Relaxed structures: ZrTi3N4

Films of ZrTi3N4 with (11-20) faces were cut to different thicknesses. Each has the bulk's composition, and bare surfaces. Indices refer to the conventional cell of the ordered crystal (R-3m). On the cubic axes of the simpler crystal in which Ti and Zr aren't told apart, (11-20) is of the type {110}. The in-plane lattice was held at the bulk's, and all atoms relaxed.

ZrTi3N4 (R-3m), relaxed in PBE (Quantum ESPRESSO):
{"group": "R-3m", "cell": {"a": 3.068, "c": 30.084}, "sites": [["N", "6c", 0, 0, 0.1202], ["N", "6c", 0, 0, 0.3735], ["Ti", "3a", 0, 0, 0], ["Ti", "6c", 0, 0, 0.2529], ["Zr", "3b", 0, 0, 0.5]]}

The (11-20) surface of ZrTi3N4 (R-3m), 4.6 Å film, relaxed in PBE (Quantum ESPRESSO):
24
Lattice="10.1832 0.0004 0 -0.9245 5.2327 0 0 0 16.0697" pbc="T T F"
Zr 5.092 0 6.517
N 6.123 2.035 6.499
N 3.136 3.198 6.499
N 8.815 0.671 6.571
N 0.443 4.562 6.571
Ti 2.252 1.245 6.702
Ti -0.462 2.616 6.715
Ti 7.007 3.988 6.702
Ti 0 0 8.035
N 3.645 0.588 8.035
Ti 7.451 1.355 8.035
N 0.91 1.937 8.035
Zr 4.629 2.617 8.035
N 8.349 3.296 8.035
Ti 1.808 3.878 8.035
N 5.614 4.645 8.035
Ti 2.252 1.245 9.368
Ti -0.462 2.616 9.355
Ti 7.007 3.988 9.368
N 8.815 0.671 9.498
N 0.443 4.562 9.498
Zr 5.092 0 9.553
N 6.123 2.035 9.57
N 3.136 3.198 9.57

The (11-20) surface of ZrTi3N4 (R-3m), 6.1 Å film, relaxed in PBE (Quantum ESPRESSO):
32
Lattice="10.1832 0.0004 0 -0.9245 5.2327 0 0 0 17.6045" pbc="T T F"
Zr 5.092 0 6.457
N 6.125 2.024 6.503
N 3.134 3.209 6.503
N 8.827 0.673 6.601
N 0.432 4.56 6.601
Ti 2.258 1.259 6.731
Ti 7.001 3.974 6.731
Ti -0.462 2.616 6.768
Ti 7.446 1.342 7.927
Ti 1.813 3.891 7.927
Ti 0 0 7.953
N 3.627 0.604 7.959
N 0.908 1.949 8.018
Zr 4.629 2.617 7.987
N 8.351 3.285 8.018
N 5.631 4.629 7.959
Zr 5.092 0 9.618
N 8.813 0.668 9.587
N 6.094 2.013 9.646
N 3.165 3.22 9.646
N 0.446 4.565 9.587
Ti 2.275 1.275 9.677
Ti -0.462 2.616 9.651
Ti 6.984 3.958 9.677
Ti 0 0 10.837
Ti 7.463 1.358 10.873
Ti 1.796 3.875 10.873
N 0.894 1.943 11.003
N 8.365 3.29 11.003
N 3.596 0.593 11.102
Zr 4.629 2.617 11.148
N 5.663 4.64 11.102

The (11-20) surface of ZrTi3N4 (R-3m), 7.7 Å film, relaxed in PBE (Quantum ESPRESSO):
40
Lattice="10.1832 0.0004 0 -0.9245 5.2327 0 0 0 19.1393" pbc="T T F"
Zr 5.092 0 6.449
N 6.141 2.012 6.491
N 3.118 3.221 6.491
N 8.839 0.671 6.61
N 0.419 4.562 6.61
Ti 2.239 1.23 6.735
Ti 7.02 4.003 6.735
Ti -0.462 2.616 6.783
Ti 7.445 1.35 7.907
Zr 4.629 2.617 7.895
Ti 1.814 3.883 7.907
Ti 0 0 7.985
N 3.622 0.602 7.978
N 0.906 1.945 8.046
N 8.353 3.288 8.046
N 5.637 4.631 7.978
Zr 5.092 0 9.57
N 8.805 0.673 9.57
Ti 2.254 1.268 9.57
N 6.1 2.014 9.57
Ti -0.462 2.616 9.57
N 3.159 3.219 9.57
Ti 7.004 3.966 9.57
N 0.453 4.56 9.57
N 0.906 1.945 11.094
N 8.353 3.288 11.094
Ti 0 0 11.155
N 3.622 0.602 11.161
Ti 7.445 1.35 11.232
Zr 4.629 2.617 11.244
Ti 1.814 3.883 11.232
N 5.637 4.631 11.161
Ti 2.239 1.23 12.405
Ti -0.462 2.616 12.356
Ti 7.02 4.003 12.405
N 8.839 0.671 12.529
N 0.419 4.562 12.529
N 6.141 2.012 12.648
N 3.118 3.221 12.648
Zr 5.092 0 12.691
